Computed properties of Ti5Cr3 (P4/mmm)

This crystal was derived from V5Cr3 (P4/mmm) by replacing V by Ti.

Method
We optimised the atoms and lattice with plane-wave r2SCAN in VASP, keeping the symmetry. We then ran RPA@r2SCAN (VASP) on the result. For comparison we relaxed it with PBEsol (VASP).

Computing times, on virtual CPUs of a shared AMD EPYC server
Method | k-points | One run
r2SCAN (VASP) | 14×14×4 | 3.5 min on 8 CPUs
PBEsol (VASP) | 14×14×4 | 1.7 min on 8 CPUs
RPA@r2SCAN (VASP) | n/a | 2.3 h on 16 CPUs
One run is the wall time to compute the 8-atom cell from scratch, at fixed geometry with those k-points, plus any analysis of its bands, orbitals and charges, which differs between methods. The RPA's time for a cell covers about twenty starts of its program, on the primitive cell and several k-meshes, which count as one run.

The properties listed below are for a state with no moment on Cr. The RPA's numerical error is about 5 meV per atom in a crystal with a clear gap and 15 in one without, or at times three times that, so it doesn't resolve smaller differences. Its formation energies count from magnetic elements whose own energies can be 0.1 to 0.2 eV per atom off. The density of states is a broadened average over interpolated bands, and can be 20% or more from the value at the Fermi level itself.

Properties
Property | Method and value
Formation energy (eV/atom) | r2SCAN gives 0.189, PBEsol gives 0.063, RPA@r2SCAN gives 0.105
Volume per atom (Å³) | r2SCAN gives 14.82, PBEsol gives 14.28
Density of states at E_F (states/eV per atom) | r2SCAN gives 1.54, PBEsol gives 1.70

It has no band gap in r2SCAN, and the states at the Fermi level are mainly Cr d and Ti d.

Stability
At 0 K, the machine-learned potential PET-OMat-S finds no imaginary vibration in a supercell of 32 atoms. In r2SCAN it is unstable against its elements.

Structure
The crystal is tetragonal (P4/mmm). Its primitive cell in fractional coordinates:
a, b, c = 3.07, 3.07, 12.578 Å; α, β, γ = 90°, 90°, 90°
Ti 0 0 0
Ti 0 0 0.2278
Ti 0 0 0.7722
Ti 0.5 0.5 0.3882
Ti 0.5 0.5 0.6118
Cr 0 0 0.5
Cr 0.5 0.5 0.1253
Cr 0.5 0.5 0.8747